Relaxed structures: Ag2ZnSnS3Te

In Ag2ZnSnS3Te, one Te atom in 4 was replaced by P, As or Se. All runs used one cell of 32 atoms, in which the atoms and the lattice relaxed.

Ag2ZnSnS3Te (P1), relaxed in r2SCAN0:
32
Lattice="-8.1368 -0.0001 0.0067 4.0715 7.8309 -6.2336 -4.0655 -7.8311 -6.2273" pbc="T T T"
Te -4.181 -0.001 -10.777
S -8.115 -0.001 -10.48
Sn -6.06 -3.915 -9.173
Sn -1.992 0 -9.176
Sn -6.06 3.916 -9.173
Zn -2.165 -3.915 -9.089
Zn -6.233 0 -9.086
Zn -2.165 3.916 -9.089
S -2.044 -1.964 -7.751
S -2.044 1.964 -7.751
S -2.044 5.867 -7.751
S 2.024 5.88 -7.754
S -10.181 -5.867 -7.745
S -6.112 -5.879 -7.748
S -6.113 -1.951 -7.748
S -6.112 1.952 -7.748
Ag -4.06 -6.165 -6.217
Ag -8.128 -5.583 -6.214
Ag -8.128 -2.25 -6.213
Ag -4.06 -1.667 -6.218
Ag -4.06 1.666 -6.217
Ag 0.009 2.248 -6.221
Ag 0.009 5.581 -6.22
Ag -4.06 6.164 -6.217
Te -0.116 0 -4.55
Te -4.184 -3.916 -4.547
Te -4.184 3.915 -4.547
S -4.05 -0.001 -4.253
S 0.018 3.915 -4.256
S -8.119 -3.916 -4.249
Sn -6.063 0 -2.943
Zn -2.168 0.001 -2.859

P substituting for Te in Ag2ZnSnS3Te (P1), 1 in 4, spin-polarized, relaxed in r2SCAN:
32
Lattice="-8.0858 0.0019 0.0082 4.0452 7.7609 -6.2011 -4.0369 -7.7613 -6.1934" pbc="T T T"
P -4.168 0.001 -10.572
S -8.045 0.001 -10.422
Sn -2.077 0 -9.207
Sn -6.048 -3.868 -9.128
Zn -2.139 -3.867 -9.055
Zn -6.045 0.001 -9.133
Sn -6.047 3.87 -9.129
Zn -2.138 3.867 -9.054
S -10.079 -5.79 -7.676
S -6.093 -5.844 -7.673
S -2.023 -1.955 -7.711
S -6.101 -1.899 -7.7
S -6.1 1.901 -7.7
S -2.022 1.955 -7.711
S -1.994 5.792 -7.683
S 1.993 5.844 -7.682
Ag -4.022 -6.189 -6.205
Ag -8.091 -2.284 -6.157
Ag -4.039 -1.599 -6.229
Ag -4.037 1.602 -6.228
Ag -0.002 2.287 -6.165
Ag -4.023 6.192 -6.205
Ag -8.073 -5.96 -6.004
Ag 0.016 5.962 -6.012
Te -4.179 -3.878 -4.592
Te -0.129 0 -4.56
Te -4.183 3.88 -4.592
S -8.058 -4 -4.292
S 0.023 4.002 -4.3
S -3.997 0.001 -4.249
Sn -6.018 0.001 -2.921
Zn -2.14 0.001 -2.834

P substituting for Te in Ag2ZnSnS3Te (P1), 1 in 4, spin-polarized, relaxed in PBEsol (doubtful):
32
Lattice="-8.0628 0.0024 0.0066 4.0322 7.7139 -6.0579 -4.0261 -7.7165 -6.0546" pbc="T T T"
P -4.174 0 -10.437
S -8.017 -0.003 -10.211
Zn -5.991 0.001 -8.967
Sn -2.122 -0.001 -9.048
Sn -6.011 -3.866 -8.92
Sn -6.013 3.866 -8.918
Zn -2.132 -3.862 -8.834
Zn -2.133 3.859 -8.834
S -6.065 -1.873 -7.511
S -2.031 -1.949 -7.517
S -6.065 1.873 -7.509
S -2.032 1.946 -7.517
S -6.097 -5.824 -7.436
S -10.043 -5.745 -7.439
S -1.98 5.743 -7.444
S 1.963 5.821 -7.44
Ag -4.023 -6.156 -6.074
Ag -8.068 -2.213 -6.078
Ag -4.031 -1.596 -6.088
Ag -4.029 1.597 -6.085
Ag -0.005 2.217 -6.086
Ag -4.023 6.155 -6.074
Ag -8.047 -5.803 -5.836
Ag 0.014 5.807 -5.838
Te -4.173 -3.862 -4.51
Te -0.15 0.001 -4.461
Te -4.177 3.861 -4.507
S -8.01 -3.872 -4.228
S -3.979 -0.001 -4.18
S 0.05 3.873 -4.233
Sn -6.004 0.001 -2.827
Zn -2.147 0 -2.739

P substituting for Te in Ag2ZnSnS3Te (P1), 1 in 4, spin-polarized, relaxed in r2SCAN0:
32
Lattice="-8.0578 -0.0003 0.0079 4.0331 7.7279 -6.2375 -4.0253 -7.728 -6.2297" pbc="T T T"
S -8.033 0 -10.483
P -4.134 0 -10.54
Sn -6.027 -3.839 -9.185
Sn -2.023 0 -9.213
Sn -6.027 3.838 -9.185
Zn -2.146 -3.84 -9.111
Zn -6.079 -0.001 -9.144
Zn -2.145 3.84 -9.111
S -10.049 -5.788 -7.758
S -6.05 -5.81 -7.765
S -2.002 -1.938 -7.753
S -2.002 1.937 -7.753
S -1.991 5.787 -7.766
S 2.008 5.809 -7.773
S -6.096 -1.912 -7.743
S -6.096 1.912 -7.743
Ag -4.028 -1.632 -6.268
Ag -4.027 1.632 -6.268
Ag -4.002 -6.119 -6.239
Ag 0.001 2.314 -6.153
Ag -4.001 6.119 -6.239
Ag -8.038 -6.057 -6.105
Ag -8.057 -2.314 -6.146
Ag 0.02 6.057 -6.113
Te -4.16 -3.862 -4.584
Te -0.11 0 -4.592
Te -4.16 3.861 -4.584
S -8.056 -4.077 -4.301
S -3.999 0 -4.282
S 0.002 4.077 -4.309
Sn -6 0 -2.969
Zn -2.13 0 -2.891

As substituting for Te in Ag2ZnSnS3Te (P1), 1 in 4, spin-polarized, relaxed in r2SCAN:
32
Lattice="-8.1231 0.0009 0.0096 4.0657 7.761 -6.2136 -4.0556 -7.7613 -6.2044" pbc="T T T"
As -4.217 0.001 -10.692
S -8.083 0.001 -10.418
Sn -2.079 0 -9.218
Sn -6.077 -3.859 -9.137
Zn -2.134 -3.857 -9.057
Zn -6.112 0.001 -9.115
Sn -6.076 3.86 -9.137
Zn -2.133 3.856 -9.056
S -10.155 -5.794 -7.695
S -6.095 -5.846 -7.697
S -2.019 -1.952 -7.709
S -6.128 -1.905 -7.688
S -6.127 1.906 -7.688
S -2.02 1.951 -7.708
S -2.031 5.794 -7.704
S 2.028 5.846 -7.707
Ag -4.043 -6.192 -6.196
Ag -8.124 -2.313 -6.151
Ag -4.045 -1.603 -6.243
Ag -4.045 1.605 -6.241
Ag 0.002 2.313 -6.162
Ag -4.043 6.194 -6.197
Ag -8.113 -5.761 -6.114
Ag 0.012 5.762 -6.121
Te -4.195 -3.875 -4.585
Te -0.125 0 -4.577
Te -4.197 3.877 -4.585
S -8.091 -4.01 -4.263
S -4.017 0 -4.252
S 0.029 4.009 -4.273
Sn -6.046 0 -2.938
Zn -2.148 0 -2.853

As substituting for Te in Ag2ZnSnS3Te (P1), 1 in 4, spin-polarized, relaxed in PBEsol:
32
Lattice="-8.1102 0.0038 0.0087 4.0561 7.7031 -6.0777 -4.0469 -7.7039 -6.0699" pbc="T T T"
As -4.225 0.002 -10.538
S -8.057 0.002 -10.221
Sn -2.108 0 -9.051
Sn -6.048 -3.841 -8.935
Zn -6.073 0.003 -8.94
Sn -6.048 3.845 -8.935
Zn -2.129 -3.837 -8.847
Zn -2.128 3.837 -8.846
S -6.102 -5.821 -7.473
S -10.137 -5.735 -7.472
S -6.11 -1.869 -7.492
S -2.023 -1.943 -7.509
S -6.109 1.873 -7.492
S -2.023 1.943 -7.508
S -2.028 5.739 -7.479
S 2.005 5.821 -7.483
Ag -4.051 -6.142 -6.071
Ag -8.113 -2.26 -6.053
Ag -4.046 -1.607 -6.113
Ag -4.045 1.612 -6.111
Ag 0.001 2.264 -6.063
Ag -4.053 6.146 -6.073
Ag -8.106 -5.658 -5.973
Ag 0.004 5.664 -5.978
Te -4.195 -3.852 -4.506
Te -0.142 0 -4.49
Te -4.202 3.857 -4.505
S -8.044 -3.917 -4.206
S -3.996 0.001 -4.199
S 0.058 3.919 -4.214
Sn -6.032 0.002 -2.861
Zn -2.153 0.001 -2.776

As substituting for Te in Ag2ZnSnS3Te (P1), 1 in 4, spin-polarized, relaxed in r2SCAN0:
32
Lattice="-8.0955 0.0001 0.0105 4.0534 7.74 -6.2449 -4.0419 -7.7403 -6.2347" pbc="T T T"
As -4.184 -0.001 -10.667
S -8.07 0 -10.468
Sn -6.047 -3.841 -9.184
Sn -2.042 0 -9.23
Sn -6.046 3.841 -9.184
Zn -2.145 -3.841 -9.105
Zn -6.127 0 -9.128
Zn -2.146 3.842 -9.104
S -10.124 -5.796 -7.765
S -6.053 -5.818 -7.776
S -2.005 -1.938 -7.754
S -2.007 1.938 -7.753
S -2.028 5.797 -7.775
S 2.041 5.818 -7.785
S -6.114 -1.92 -7.732
S -6.113 1.92 -7.732
Ag -4.031 -1.643 -6.267
Ag -4.031 1.642 -6.263
Ag -4.021 -6.133 -6.216
Ag -8.074 -5.816 -6.189
Ag -8.093 -2.313 -6.153
Ag 0.003 2.311 -6.166
Ag 0.021 5.813 -6.198
Ag -4.022 6.135 -6.216
Te -4.172 -3.866 -4.57
Te -0.109 0 -4.593
Te -4.172 3.867 -4.57
S -8.086 -4.058 -4.277
S -4.022 -0.001 -4.277
S 0.009 4.055 -4.288
Sn -6.029 0 -2.969
Zn -2.142 0 -2.895

Se substituting for Te in Ag2ZnSnS3Te (P1), 1 in 4, relaxed in r2SCAN:
32
Lattice="-8.1031 -0.0015 0.0047 4.0546 7.8259 -6.1983 -4.0515 -7.8262 -6.194" pbc="T T T"
Se -4.121 0 -10.621
S -8.066 -0.002 -10.451
Sn -2.02 -0.001 -9.158
Sn -6.057 -3.927 -9.126
Zn -6.123 -0.002 -9.103
Sn -6.055 3.925 -9.126
Zn -2.149 -3.927 -9.04
Zn -2.147 3.925 -9.04
S -10.117 -5.854 -7.666
S -6.115 -5.902 -7.669
S -2.053 -1.974 -7.712
S -6.093 -1.923 -7.722
S -6.092 1.92 -7.722
S -2.053 1.972 -7.711
S -2.01 5.851 -7.671
S 1.991 5.9 -7.673
Ag -4.048 -6.195 -6.205
Ag -8.099 -2.277 -6.199
Ag -4.06 -1.614 -6.2
Ag -4.061 1.614 -6.199
Ag 0.005 2.274 -6.205
Ag -4.044 6.194 -6.206
Ag -8.105 -5.682 -6.09
Ag 0.001 5.682 -6.092
Te -4.192 -3.906 -4.574
Te -0.132 0 -4.558
Te -4.191 3.905 -4.574
S 0.029 3.927 -4.253
S -8.075 -3.93 -4.248
S -4.012 -0.001 -4.235
Sn -6.043 -0.002 -2.92
Zn -2.144 -0.001 -2.833

Se substituting for Te in Ag2ZnSnS3Te (P1), 1 in 4, relaxed in PBEsol:
32
Lattice="-8.0975 -0.0023 0.0028 4.0512 7.7896 -6.0471 -4.0509 -7.7902 -6.0451" pbc="T T T"
Se -4.134 0 -10.404
S -8.039 -0.004 -10.243
Sn -6.04 -3.914 -8.906
Zn -6.114 -0.002 -8.89
Sn -2.018 -0.001 -8.944
Sn -6.037 3.91 -8.905
Zn -2.155 -3.915 -8.814
Zn -2.152 3.911 -8.813
S -2.056 -1.981 -7.487
S -6.088 -1.899 -7.5
S -6.087 1.894 -7.5
S -2.056 1.978 -7.485
S -6.119 -5.893 -7.439
S -10.114 -5.816 -7.435
S -2.01 5.81 -7.438
S 1.982 5.891 -7.44
Ag -4.057 -6.146 -6.064
Ag -8.1 -2.241 -6.072
Ag -4.063 -1.626 -6.059
Ag -4.063 1.625 -6.057
Ag 0 2.237 -6.076
Ag -4.05 6.144 -6.067
Ag -8.107 -5.664 -5.948
Ag -0.005 5.664 -5.947
Te -4.2 -3.887 -4.483
Te -0.149 0 -4.469
Te -4.199 3.886 -4.483
S -8.048 -3.9 -4.191
S -3.996 -0.002 -4.174
S 0.051 3.896 -4.194
Sn -6.04 -0.002 -2.847
Zn -2.147 -0.001 -2.758

Se substituting for Te in Ag2ZnSnS3Te (P1), 1 in 4, relaxed in HSE06:
32
Lattice="-8.1463 0.0003 0.0024 4.0727 7.8806 -6.2106 -4.0731 -7.8804 -6.208" pbc="T T T"
Se -4.128 0 -10.62
S -8.135 0 -10.493
Sn -2.024 0 -9.178
Sn -6.076 -3.954 -9.144
Zn -2.181 -3.954 -9.061
Zn -6.176 0.001 -9.131
Sn -6.077 3.955 -9.144
Zn -2.182 3.954 -9.061
S -6.12 -1.951 -7.756
S -6.12 1.952 -7.755
S -10.167 -5.911 -7.697
S -6.145 -5.924 -7.701
S -2.064 -1.968 -7.744
S -2.064 1.969 -7.744
S -2.021 5.912 -7.7
S 2 5.925 -7.703
Ag -4.069 -6.171 -6.213
Ag -8.141 -2.216 -6.215
Ag -4.081 -1.699 -6.206
Ag -4.082 1.7 -6.206
Ag 0.004 2.216 -6.218
Ag -4.07 6.171 -6.215
Ag -8.146 -5.771 -6.095
Ag -0.001 5.771 -6.096
Te -4.2 -3.935 -4.545
Te -0.118 0 -4.529
Te -4.2 3.936 -4.545
S -8.136 -3.946 -4.273
S -4.055 0 -4.266
S 0.01 3.946 -4.276
Sn -6.062 0 -2.926
Zn -2.179 0 -2.844

Se substituting for Te in Ag2ZnSnS3Te (P1), 1 in 4, relaxed in r2SCAN0:
32
Lattice="-8.0751 0.0001 0.006 4.04 7.8156 -6.2196 -4.0349 -7.8157 -6.2137" pbc="T T T"
Se -4.089 0 -10.625
S -8.055 -0.001 -10.485
Sn -6.026 -3.92 -9.155
Sn -2.005 0 -9.186
Sn -6.027 3.92 -9.154
Zn -2.151 -3.92 -9.07
Zn -6.112 0 -9.136
Zn -2.151 3.92 -9.07
S -2.041 -1.954 -7.758
S -6.068 -1.934 -7.769
S -6.068 1.934 -7.769
S -2.042 1.955 -7.758
S -10.077 -5.861 -7.712
S -6.088 -5.876 -7.717
S -2.001 5.861 -7.718
S 1.986 5.876 -7.723
Ag -4.03 -6.148 -6.217
Ag -8.067 -2.237 -6.211
Ag -4.044 -1.652 -6.214
Ag -4.045 1.653 -6.212
Ag 0.008 2.236 -6.218
Ag -4.03 6.148 -6.219
Ag -8.072 -5.713 -6.1
Ag 0.002 5.713 -6.105
Te -4.164 -3.9 -4.555
Te -4.164 3.901 -4.555
Te -0.116 0 -4.542
S -8.062 -3.924 -4.258
S -4.013 -0.001 -4.251
S 0.013 3.922 -4.264
Sn -6.013 0 -2.929
Zn -2.148 0 -2.846
